Orthorhombic MoNi from first principles

This crystal was derived from MoIr (Pmma) by replacing Ir by Ni.

The geometry is from PBEsol (our DFT code, 420 eV cutoff) under symmetry constraints. Values from the hybrid HSE06 (our DFT code), the machine-learned potential MACE-MPA-0 and r2SCAN (VASP) follow a separate relaxation.

Computing times, on virtual CPUs of a shared AMD EPYC server
Method | k-points | One run
PBEsol (our DFT code) | 9×14×8 | 46 s on 1 CPU
r2SCAN (VASP) | 9×14×8 | not given
MS1 (VASP) | 9×14×8 | not given
HSE06 (our DFT code) | 7×11×7 | 62 s on 2 CPUs
HSEsol (our DFT code) | 7×11×7 | 52 s on 2 CPUs
RPA@r2SCAN (VASP) | n/a | not given
MACE-MPA-0 | n/a | under 1 s on 1 CPU
One run is the wall time to compute the 4-atom cell from scratch, at fixed geometry with those k-points, plus any analysis of its bands, orbitals and charges, which differs between methods. The RPA's time for a cell covers about twenty starts of its program, on the primitive cell and several k-meshes, which count as one run.

The properties listed below are for a state with no moment on Ni. The Fermi velocity is from interpolated bands, which at times puts it 10 to 20% too low. HSE06 tends to make a metal's bands too wide and its moments too large, so a GGA is often nearer to measurement. The density of states is a broadened average over interpolated bands, and can be 20% or more from the value at the Fermi level itself.

Orthorhombic, Pmma (No. 51), with a = 4.234 Å, b = 2.595 Å, c = 4.622 Å
Mo 2e (3/4, 0, 0.174)
Ni 2f (1/4, 1/2, 0.343)

Property | Method and value
Formation energy (eV/atom) | PBEsol gives −0.042, HSE06 gives 0.125, MACE-MPA-0 gives −0.021, r2SCAN gives 0.020
Volume per atom (Å³) | PBEsol gives 12.70, HSE06 gives 12.72, MACE-MPA-0 gives 13.15, r2SCAN gives 12.91
Density of states at E_F (states/eV per atom) | PBEsol gives 0.89, HSE06 gives 0.61, r2SCAN gives 0.85
Highest phonon at Γ (cm⁻¹) | PBEsol gives 258, HSE06 gives 253, MACE-MPA-0 gives 201, r2SCAN gives 254
Mean Fermi velocity (10⁵ m/s) | PBEsol gives 3.2, HSE06 gives 4.2, r2SCAN gives 3.4

It has no band gap in PBEsol, and the states at the Fermi level are mainly Mo d and Ni d. It has none in HSE06 or HSEsol either.

At 0 K, PBEsol finds it unstable against strain, though PBEsol in the program VASP finds no imaginary vibration at the zone centre. The RPA's numerical error is about 5 meV per atom in a crystal with a clear gap and 15 in one without, or at times three times that, so it doesn't resolve smaller differences. Its formation energies count from magnetic elements whose own energies can be 0.1 to 0.2 eV per atom off. In RPA@r2SCAN (VASP), at the PBEsol geometry and so with some strain energy, this crystal's formation energy from the elements is 0.018 eV/atom.